Relaxed structures: MgB2

In MgB2, every Mg atom was replaced by Ti, Y or Lu. Each began in the structure of MgB2, and the atoms and the lattice relaxed within its symmetry.

MgB2 (P6/mmm), relaxed in revPBE+D3(BJ) (CP2K):
{"group": "P6/mmm", "cell": {"a": 3.043, "c": 3.455}, "sites": [["B", "2d", "1/3", "2/3", 0.5], ["Mg", "1a", 0, 0, 0]]}

LuB2 (P6/mmm), relaxed in revPBE+D3(BJ) (CP2K):
{"group": "P6/mmm", "cell": {"a": 3.19, "c": 3.651}, "sites": [["B", "2d", "1/3", "2/3", 0.5], ["Lu", "1a", 0, 0, 0]]}

TiB2 (P6/mmm), held on the lattice of MgB2, relaxed in r2SCAN (our DFT code):
{"group": "P6/mmm", "cell": {"a": 3.071, "c": 3.505}, "sites": [["B", "2d", "1/3", "2/3", 0.5], ["Ti", "1a", 0, 0, 0]]}
